Relaxed structures: SiC

The amount of Sb in SiC was varied, by putting it in place of one Si atom (site 2 of 7) in cells of 56 and 14 atoms. In each cell the atoms and the lattice relaxed.

Sb substituting for Si (site 2 of 7) in SiC (R3m), 3.57% Sb, relaxed in r2SCAN:
{"group": "R3m", "cell": {"a": 6.192, "c": 53.121}, "sites": [["C", "3a", 0, 0, 0.1546], ["C", "3a", 0, 0, 0.3455], ["C", "3a", 0, 0, 0.44], ["C", "3a", 0, 0, 0.5835], ["C", "3a", 0, 0, 0.7261], ["C", "3a", 0, 0, 0.8653], ["C", "3a", 0, 0, 0.9643], ["C", "9b", 0.0002, 0.5001, 0.7261], ["C", "9b", 0.0002, 0.5001, 0.8689], ["C", "9b", 0.0023, 0.5011, 0.154], ["C", "9b", 0.1668, 0.3336, 0.7736], ["C", "9b", 0.1669, 0.3337, 0.6788], ["C", "9b", 0.1673, 0.3345, 0.2983], ["C", "9b", 0.1786, 0.3571, 0.9178], ["Sb", "3a", 0, 0, 0.9041], ["Si", "3a", 0, 0, 0.0004], ["Si", "3a", 0, 0, 0.19], ["Si", "3a", 0, 0, 0.3811], ["Si", "3a", 0, 0, 0.4753], ["Si", "3a", 0, 0, 0.6198], ["Si", "3a", 0, 0, 0.7618], ["Si", "9b", 0.0003, 0.5001, 0.7617], ["Si", "9b", 0.0062, 0.5031, 0.1892], ["Si", "9b", 0.1668, 0.3335, 0.7144], ["Si", "9b", 0.1668, 0.3337, 0.334], ["Si", "9b", 0.167, 0.3341, 0.8092], ["Si", "9b", 0.1674, 0.3348, 0.2379], ["Si", "9b", 0.1687, 0.3375, 0.9537]]}

Sb substituting for Si (site 2 of 7) in SiC (R3m), 3.57% Sb, relaxed in PBEsol:
{"group": "R3m", "cell": {"a": 6.192, "c": 53.109}, "sites": [["C", "3a", 0, 0, 0.0836], ["C", "3a", 0, 0, 0.2261], ["C", "3a", 0, 0, 0.3653], ["C", "3a", 0, 0, 0.4643], ["C", "3a", 0, 0, 0.6546], ["C", "3a", 0, 0, 0.8455], ["C", "3a", 0, 0, 0.9399], ["C", "9b", 0.0002, 0.5001, 0.2261], ["C", "9b", 0.0002, 0.5001, 0.3689], ["C", "9b", 0.0023, 0.5011, 0.654], ["C", "9b", 0.1668, 0.3336, 0.2736], ["C", "9b", 0.1669, 0.3338, 0.1788], ["C", "9b", 0.1673, 0.3347, 0.7984], ["C", "9b", 0.1787, 0.3574, 0.4179], ["Sb", "3a", 0, 0, 0.4041], ["Si", "3a", 0, 0, 0.1198], ["Si", "3a", 0, 0, 0.2618], ["Si", "3a", 0, 0, 0.5004], ["Si", "3a", 0, 0, 0.69], ["Si", "3a", 0, 0, 0.8811], ["Si", "3a", 0, 0, 0.9752], ["Si", "9b", 0.0003, 0.5002, 0.2617], ["Si", "9b", 0.0065, 0.5033, 0.6892], ["Si", "9b", 0.1668, 0.3335, 0.2144], ["Si", "9b", 0.1668, 0.3337, 0.8341], ["Si", "9b", 0.167, 0.3341, 0.3092], ["Si", "9b", 0.1676, 0.3351, 0.7379], ["Si", "9b", 0.1687, 0.3375, 0.4538]]}

Sb substituting for Si (site 2 of 7) in SiC (R3m), 3.57% Sb, relaxed in r2SCAN+D3(BJ)-ATM:
{"group": "R3m", "cell": {"a": 6.177, "c": 52.991}, "sites": [["C", "3a", 0, 0, 0.06], ["C", "3a", 0, 0, 0.1545], ["C", "3a", 0, 0, 0.3454], ["C", "3a", 0, 0, 0.5357], ["C", "3a", 0, 0, 0.6347], ["C", "3a", 0, 0, 0.7739], ["C", "3a", 0, 0, 0.9165], ["C", "9b", 0.0003, 0.5001, 0.0597], ["C", "9b", 0.0004, 0.5002, 0.1546], ["C", "9b", 0.0012, 0.5006, 0.535], ["C", "9b", 0.0238, 0.5119, 0.9155], ["C", "9b", 0.1668, 0.3335, 0.1073], ["C", "9b", 0.1668, 0.3336, 0.9644], ["C", "9b", 0.1678, 0.3356, 0.6793], ["Sb", "3a", 0, 0, 0.5959], ["Si", "3a", 0, 0, 0.0247], ["Si", "3a", 0, 0, 0.1189], ["Si", "3a", 0, 0, 0.31], ["Si", "3a", 0, 0, 0.4996], ["Si", "3a", 0, 0, 0.7382], ["Si", "3a", 0, 0, 0.8802], ["Si", "9b", 0.0002, 0.5001, 0.1189], ["Si", "9b", 0.0004, 0.5002, 0.4993], ["Si", "9b", 0.0007, 0.5004, 0.0242], ["Si", "9b", 0.0016, 0.5008, 0.5954], ["Si", "9b", 0.0041, 0.5021, 0.8796], ["Si", "9b", 0.1668, 0.3336, 0.0716], ["Si", "9b", 0.1698, 0.3396, 0.6442]]}

Sb substituting for Si (site 2 of 7) in SiC (R3m), 3.57% Sb, relaxed in HSE06:
{"group": "R3m", "cell": {"a": 6.181, "c": 53.012}, "sites": [["C", "3a", 0, 0, 0.0601], ["C", "3a", 0, 0, 0.1545], ["C", "3a", 0, 0, 0.3455], ["C", "3a", 0, 0, 0.5358], ["C", "3a", 0, 0, 0.6345], ["C", "3a", 0, 0, 0.7739], ["C", "3a", 0, 0, 0.9164], ["C", "9b", 0.0001, 0.5001, 0.0597], ["C", "9b", 0.0004, 0.5002, 0.1546], ["C", "9b", 0.0012, 0.5006, 0.535], ["C", "9b", 0.0234, 0.5117, 0.9155], ["C", "9b", 0.1668, 0.3335, 0.9645], ["C", "9b", 0.1668, 0.3337, 0.1073], ["C", "9b", 0.1678, 0.3356, 0.6793], ["Sb", "3a", 0, 0, 0.5958], ["Si", "3a", 0, 0, 0.0248], ["Si", "3a", 0, 0, 0.1188], ["Si", "3a", 0, 0, 0.31], ["Si", "3a", 0, 0, 0.4996], ["Si", "3a", 0, 0, 0.7382], ["Si", "3a", 0, 0, 0.8803], ["Si", "9b", 0.0001, 0.5001, 0.1189], ["Si", "9b", 0.0012, 0.5006, 0.0241], ["Si", "9b", 0.002, 0.501, 0.5955], ["Si", "9b", 0.004, 0.502, 0.8797], ["Si", "9b", 0.1667, 0.3334, 0.8326], ["Si", "9b", 0.1668, 0.3336, 0.0716], ["Si", "9b", 0.1693, 0.3385, 0.6441]]}

Sb substituting for Si (site 2 of 7) in SiC (R3m), 14.3% Sb, relaxed in r2SCAN:
14
Lattice="-3.1224 0 0 1.5612 -2.7041 0 1.5612 0.9014 18.4073" pbc="T T T"
Si 0 0 0.169
C -1.561 -0.901 0.787
Si -1.561 -0.901 2.678
C 0 -1.803 3.295
Si 0 -1.803 5.19
C -1.561 -0.901 5.815
Si -1.561 -0.901 7.704
C 0 0 8.324
Si 0 0 10.22
C 0 -1.803 10.777
Sb 0 -1.803 13.106
C 1.561 -0.901 14.208
Si 1.561 -0.901 16.066
C 0 -1.803 16.681

Sb substituting for Si (site 2 of 7) in SiC (R3m), 14.3% Sb, relaxed in PBEsol:
14
Lattice="-3.1216 0 0 1.5608 -2.7034 0 1.5608 0.9011 18.3696" pbc="T T T"
Si 0 0 0.164
C -1.561 -0.901 0.781
Si -1.561 -0.901 2.673
C 0 -1.802 3.288
Si 0 -1.802 5.184
C -1.561 -0.901 5.807
Si -1.561 -0.901 7.696
C 0 0 8.317
Si 0 0 10.209
C 0 -1.802 10.776
Sb 0 -1.802 13.064
C 1.561 -0.901 14.164
Si 1.561 -0.901 16.025
C 0 -1.802 16.637

Sb substituting for Si (site 2 of 7) in SiC (R3m), 14.3% Sb, relaxed in r2SCAN+D3(BJ)-ATM:
14
Lattice="-3.1145 0 0 1.5573 -2.6973 0 1.5573 0.8991 18.3352" pbc="T T T"
Si 0 0 0.164
C -1.557 -0.899 0.781
Si -1.557 -0.899 2.666
C 0 -1.798 3.282
Si 0 -1.798 5.173
C -1.557 -0.899 5.796
Si -1.557 -0.899 7.68
C 0 0 8.3
Si 0 0 10.189
C 0 -1.798 10.751
Sb 0 -1.798 13.043
C 1.557 -0.899 14.142
Si 1.557 -0.899 15.995
C 0 -1.798 16.609

Sb substituting for Si (site 2 of 7) in SiC (R3m), 14.3% Sb, relaxed in HSE06:
14
Lattice="-3.1168 0 0 1.5584 -2.6992 0 1.5584 0.8998 18.2661" pbc="T T T"
Si 0 0 0.15
C -1.558 -0.9 0.767
Si -1.558 -0.9 2.655
C 0 -1.799 3.269
Si 0 -1.8 5.161
C -1.558 -0.9 5.784
Si -1.558 -0.9 7.669
C 0 0 8.291
Si 0 0 10.176
C 0 -1.799 10.753
Sb 0 -1.799 12.974
C 1.558 -0.9 14.052
Si 1.558 -0.9 15.911
C 0 -1.799 16.525
